Crystal record: Fe2Ir2Co2GaSi (P-4m2)

This crystal was modelled from Mn2Ir2Co2GaSi (P-4m2) by replacing Mn by Fe.

We optimised the atoms and lattice with plane-wave PBEsol in VASP, keeping the symmetry. We then ran the hybrid HSE06 (our DFT code) on the result.

Computing times, on virtual CPUs of a shared AMD EPYC server
Method | k-points | One run
PBEsol (VASP) | 10×10×7 | not given
MS-B86bl (VASP) | 10×10×7 | not given
HSE06 (our DFT code) | 8×8×6 | 68 s on 12 CPUs
HSE03 (our DFT code) | 8×8×6 | 65 s on 12 CPUs
PBEsol+DMFT (w2dynamics) | 12×12×8 | not given
One run is the wall time to compute the 8-atom cell from scratch, at fixed geometry with those k-points, plus any analysis of its bands, orbitals and charges, which differs between methods. DMFT's k-points and times are for primitive cells, which can have fewer atoms, and one run covers its bands and all the iterations of its loop.

The anisotropy is the energy with the spins across an axis, as a mean over such directions, less that with them along it. Here that axis is the crystal's main axis of symmetry. It is the spin-orbit part alone, with no dipolar or shape energy, for a perfectly ordered crystal at 0 K, from the magnetic force theorem on a finer k-mesh than the one listed (in the first method, 17×17×10). In tests on 17 metals, PBEsol gave the measured sign for 16, but came within a factor of two for only 10. HSE06 tends to make a metal's bands too wide and its moments too large, so a GGA is often nearer to measurement. Bulk Fe2Ir2Co2GaSi was computed with parallel spins. At its relaxed geometry under PBEsol, one antiparallel start ends about 70 meV per magnetic atom higher, and no other order was tried.

Property | PBEsol | HSE06
Formation energy (eV/atom) | −0.300 | n/a
Spin moment per atom (μB) | 1.05 | 1.36
Volume per atom (Å³) | 12.20 | n/a
Magnetocrystalline anisotropy (positive for an easy axis), in meV/atom | −0.010 | n/a

It has no band gap in PBEsol, and the states at the Fermi level are mainly Co d and Fe d. It has none in HSE06 or HSE03 either. In our DFT code, PBEsol gives a magnetocrystalline anisotropy (positive for an easy axis) of −0.037 meV/atom. With levels on about a quarter more k-points along each axis than its usual fine mesh, PBEsol gives a magnetocrystalline anisotropy (positive for an easy axis) of −0.032 meV/atom. LDA in our DFT code disagrees on the magnetocrystalline anisotropy (positive for an easy axis), giving −0.313 meV/atom. r2SCAN in our DFT code has no result, as it relaxes the crystal to another structure. The machine-learned potential MACE-MPA-0 has no result, as it relaxes the crystal to another structure. Dynamical mean-field theory (PBEsol+DMFT in w2dynamics; U = 7.3 eV and J = 0.88 eV on Co d; U = 6.6 eV and J = 0.82 eV on Fe d) describes the paramagnet at 600 K. Such results depend on U and J. The paramagnet is a bad metal, in which d electrons of Fe scatter too strongly to form quasiparticles, so it has no mass enhancement. It has unscreened d moments of up to 2.6 μB.

At 0 K, PBEsol in our DFT code finds no imaginary vibration at the zone centre.

The crystal is tetragonal (P-4m2). Its primitive cell in POSCAR format:
Fe2Ir2Co2GaSi
1.0
-3.8921 0 0
0 -3.8921 0
0 0 6.4415
Si Fe Co Ga Ir
1 2 2 1 2
Direct
0 0 0.5
0 0 0
0.5 0.5 0.5
0 0.5 0.2653
0.5 0 0.7347
0.5 0.5 0
0 0.5 0.7372
0.5 0 0.2628